Zn2Sb2O7 (C2/c)

Zn2Sb2O7 was built from Zn2V2O7 (C2/c) by replacing V by Sb.

How was it computed?
Structure relaxed by r2SCAN in our DFT code. Also run on that structure: the hybrid HSE06 (our DFT code) and the hybrid DD-RSH-CAM+SOC (our DFT code). Relaxed separately: PBEsol (our DFT code).

Computing times, on virtual CPUs of a shared Intel Xeon server
Method | k-points | One run
r2SCAN (our DFT code) | 4×4×2 | 2.6 min on 1 CPU
PBEsol (our DFT code) | 4×4×2 | 2.3 min on 1 CPU
r2SCAN+D3(BJ) (our DFT code) | 4×4×2 | 88 s on 1 CPU
HSE06 (our DFT code) | 2×2×1 | 89 s on 1 CPU
DD-RSH-CAM+SOC (our DFT code) | 2×2×1 | 7.3 min on 2 CPUs
One run is the wall time to compute the 22-atom cell from scratch, at fixed geometry with those k-points, plus any analysis of its bands, orbitals and charges, which differs between methods. One run of DD-RSH-CAM+SOC (our DFT code) leaves out the run for its permittivity.

The cell's proportions changed by 51% as it relaxed. DD-RSH-CAM is a range-separated dielectric-dependent hybrid on PBE, with full exact exchange at short range and a share 1/ε∞ at long range. Its range is here the published mean, and isn't fitted. By the cell's electronic permittivity in r2SCAN, 1/ε∞ is 27.7%.

Where are the atoms?
The crystal is monoclinic, C2/c (No. 15), with a = 6.229 Å, b = 9.512 Å, c = 10.555 Å, β = 94.1°. Its sites are O 4e (0, 0.017, 3/4), 8f (0.250, 0.330, 0.4057), 8f (0.087, 0.509, 0.1433), 8f (0.235, 0.173, 0.0950); Sb 8f (0.274, 0.002, 0.1854); Zn 8f (0.002, 0.726, 0.0072). Zn has 4 O at 2.00 to 2.03 Å; Sb has 5 O at 1.89 to 2.03 Å.

What is known of its stability?
At 0 K, r2SCAN finds no imaginary vibration at the zone centre, though the machine-learned potential SevenNet-0 finds almost no stiffness against one strain.

What does the calculation predict?
Property | Method and value
Band gap (eV) | r2SCAN gives 2.15, HSE06 gives 3.41, PBEsol gives 1.50, DD-RSH-CAM+SOC gives 5.30
Formation energy (eV/atom) | r2SCAN gives −1.433, PBEsol gives −1.304
Volume per atom (Å³) | r2SCAN gives 14.18, PBEsol gives 14.27
Mean static permittivity | r2SCAN gives 9.9, PBEsol gives 10.8
Bulk modulus (GPa) | PBEsol gives 59
Harmonic-mean electron mass (m_e) | r2SCAN gives 0.293, PBEsol gives 0.268
Harmonic-mean hole mass (m_e) | r2SCAN gives 2.87, PBEsol gives 3.07

In r2SCAN the gap is indirect; the valence edge is mainly O p. In VASP, PBEsol gives a band gap of 1.38 eV (while in our DFT code it gives 1.50 eV).